Relaxed structures: FeCo6Ga5

Films of FeCo6Ga5 with (010) faces were cut to different thicknesses. Each has the bulk's composition, and bare surfaces. Indices refer to the conventional cell of the ordered crystal (Cmmm). On the cubic axes of the simpler crystal in which Fe and Ga aren't told apart, (010) is of the type {110}. The in-plane lattice was held at the bulk's, and all atoms relaxed.

The (010) surface of FeCo6Ga5 (Cmmm), 6.0 Å film, spin-polarized, relaxed in PBEsol:
12
Lattice="5.6387 0 0 0 4.0124 0 0 0 17.035" pbc="T T F"
Ga 2.819 0 6.341
Ga 0 0 6.476
Co 1.407 2.006 6.603
Co 4.231 2.006 6.603
Co 1.409 0 8.517
Co 4.229 0 8.517
Fe 0 2.006 8.517
Ga 2.819 2.006 8.517
Co 1.407 2.006 10.432
Co 4.231 2.006 10.432
Ga 0 0 10.559
Ga 2.819 0 10.694

The (010) surface of FeCo6Ga5 (Cmmm), 12.1 Å film, spin-polarized, relaxed in PBEsol:
24
Lattice="5.6387 0 0 0 4.0124 0 0 0 23.0671" pbc="T T F"
Ga 2.819 0 6.308
Ga 0 0 6.454
Co 1.427 2.006 6.634
Co 4.212 2.006 6.634
Co 1.406 0 8.527
Co 4.232 0 8.527
Fe 0 2.006 8.49
Ga 2.819 2.006 8.559
Ga 0 0 10.467
Ga 2.819 0 10.524
Co 1.394 2.006 10.549
Co 4.245 2.006 10.549
Co 1.394 0 12.518
Co 4.245 0 12.518
Ga 2.819 2.006 12.543
Ga 0 2.006 12.6
Ga 2.819 0 14.508
Co 1.406 2.006 14.54
Co 4.232 2.006 14.54
Fe 0 0 14.577
Co 1.427 0 16.433
Co 4.212 0 16.433
Ga 0 2.006 16.613
Ga 2.819 2.006 16.759

The (010) surface of FeCo6Ga5 (Cmmm), 18.1 Å film, spin-polarized, relaxed in PBEsol:
36
Lattice="5.6387 0 0 0 4.0124 0 0 0 29.0992" pbc="T T F"
Ga 2.819 0 6.31
Ga 0 0 6.455
Co 1.425 2.006 6.637
Co 4.213 2.006 6.637
Co 1.407 0 8.53
Co 4.232 0 8.53
Fe 0 2.006 8.49
Ga 2.819 2.006 8.559
Ga 0 0 10.471
Ga 2.819 0 10.528
Co 1.394 2.006 10.552
Co 4.245 2.006 10.552
Co 1.399 0 12.542
Co 4.24 0 12.542
Ga 2.819 2.006 12.536
Ga 0 2.006 12.585
Fe 0 0 14.55
Ga 2.819 0 14.55
Co 1.408 2.006 14.55
Co 4.23 2.006 14.55
Ga 0 2.006 16.514
Co 1.399 0 16.557
Co 4.24 0 16.557
Ga 2.819 2.006 16.563
Co 1.394 2.006 18.548
Co 4.245 2.006 18.548
Ga 0 0 18.629
Ga 2.819 0 18.571
Ga 2.819 2.006 20.54
Co 1.407 0 20.569
Co 4.232 0 20.569
Fe 0 2.006 20.609
Co 1.425 2.006 22.462
Co 4.213 2.006 22.462
Ga 0 0 22.644
Ga 2.819 0 22.789
